Relaxed structures: Cu3Ge

In Cu3Ge, every Ge atom was replaced by Al or In. Each began in the structure of Cu3Ge, and the atoms and the lattice relaxed within its symmetry.

Cu3In (Pm-3m), relaxed in PBE (VASP):
{"group": "Pm-3m", "cell": {"a": 3.866}, "sites": [["Cu", "3d", 0, 0, 0.5], ["In", "1b", 0.5, 0.5, 0.5]]}

Cu3In (Pm-3m), held on the lattice of Cu3Ge, relaxed in PBE (VASP):
{"group": "Pm-3m", "cell": {"a": 3.726}, "sites": [["Cu", "3d", 0, 0, 0.5], ["In", "1b", 0.5, 0.5, 0.5]]}
